Magnetic moments of K2Cr2MnO7 (P21)

The starting structure is that of K2MnV2O7 (P-421m), with V replaced by Cr.

VASP relaxed the atoms and the lattice in PBE+U, with PBE PAW potentials (O, K_sv, Cr_pv, Mn_pv), a 520 eV cutoff, Gaussian smearing of 0.05 eV, U = 3.7 eV on Cr d, U = 3.9 eV on Mn d and 3×3×4 k-points along the computed cell's own vectors. r2SCAN was run once at that geometry, with no U, from the same starting spins. Its potential for Cr has the 3p shell in the core. The spins are collinear and spin–orbit coupling is left out, so no moment has an orbital part. An atom's moment is the part within a sphere round it, so the atoms' moments needn't add up to the cell's. In a test, such moments on V to Ni lay typically 0.2 to 0.4 μB from measured ordered moments. In a test, a search of spin orders like the one below ended with antiparallel spins for three in four known antiferromagnets, and with parallel ones for seven in eight ferromagnets.

Computing times, on virtual CPUs of a shared Intel Xeon server
Method | k-points | Work | Runs | Total CPU time
PBE+U (VASP) | 3×3×4 | 1 cell of 24 atoms, relaxed | 10 | 17 h
r2SCAN (VASP) | 3×3×4 | 1 cell of 24 atoms, fixed geometry | 1 | 2.9 h
A total includes any relaxation, mostly from another method's geometry, and further runs for band edges, spin states, other properties or references, whose cells and meshes can differ.

The PBE+U formation energy is against the pure elements, each relaxed by the same method but with no U on Cr or Mn. It includes the fitted corrections of Wang et al. (2021) that the Materials Project uses: −0.687 eV for each O, −1.999 eV for each Cr and −1.668 eV for each Mn. In a test on known compounds, such values lay typically 0.05 eV per atom from measured enthalpies, and over 0.18 in one case of ten. It doesn't show whether the crystal is stable against other compounds.

The crystal is monoclinic (P21). Its 24-atom cell in fractional coordinates:
a, b, c = 8.602, 8.604, 5.699 Å; α, β, γ = 90.14°, 90°, 90°
O 0.9954 0.4971 0.837
O 0.4954 0.0029 0.163
O 0.3552 0.8632 0.7686
O 0.8552 0.6368 0.2314
O 0.1333 0.3613 0.2339
O 0.6333 0.1387 0.7661
O 0.4189 0.6848 0.1871
O 0.5879 0.3114 0.1809
O 0.3139 0.4202 0.8165
O 0.687 0.5904 0.8151
O 0.8139 0.0798 0.1835
O 0.0879 0.1886 0.8191
O 0.9189 0.8152 0.8129
O 0.187 0.9096 0.1849
K 0.6619 0.8358 0.5058
K 0.1619 0.6642 0.4942
K 0.8337 0.3368 0.4969
K 0.3337 0.1632 0.5031
Cr 0.1425 0.3649 0.9453
Cr 0.3631 0.8552 0.057
Cr 0.6425 0.1351 0.0547
Cr 0.8631 0.6448 0.943
Mn 0.5072 0.4977 0.9992
Mn 0.0072 0.0023 0.0008

Spin moments in μB, in the same order of atoms:
PBE+U: 0.00 0.00 −0.06 0.06 −0.06 0.06 −0.04 −0.02 −0.04 −0.02 0.04 0.02 0.04 0.02 0.00 0.00 0.00 0.00 1.01 1.01 −1.01 −1.01 4.53 −4.53
r2SCAN: 0.00 0.00 −0.05 0.05 −0.05 0.05 −0.04 −0.03 −0.03 −0.04 0.03 0.03 0.04 0.04 0.00 0.00 0.00 0.00 0.92 0.92 −0.92 −0.92 4.37 −4.37

Property | Method and value
Net spin moment of the 24-atom cell | PBE+U gives 0.00 μB, r2SCAN gives 0.00 μB
Formation energy | PBE+U gives −1.986 eV/atom
Volume | PBE+U gives 17.58 Å³ per atom

In PBE+U the state given has antiparallel spins that cancel, and a gap at the computed k-points. Its spins started with sizes of 4 μB on Cr and 5 μB on Mn. The crystal was first relaxed from a start with parallel spins, and two other patterns of signs were then tried at that geometry. The lower lay 47 meV per atom of Cr or Mn below the first state, so it was relaxed in its turn and is the one given. The first had parallel spins, with a net moment of 14.00 μB for this cell. An order that wasn't tried may lie lower. The relaxation kept the symmetry of the atoms and their starting spins. Any distortions of under 0.02 Å were then averaged out. The crystal started in the space group P-421m and ended in P21. That change may belong to this one state at 0 K, and need not be seen in a sample.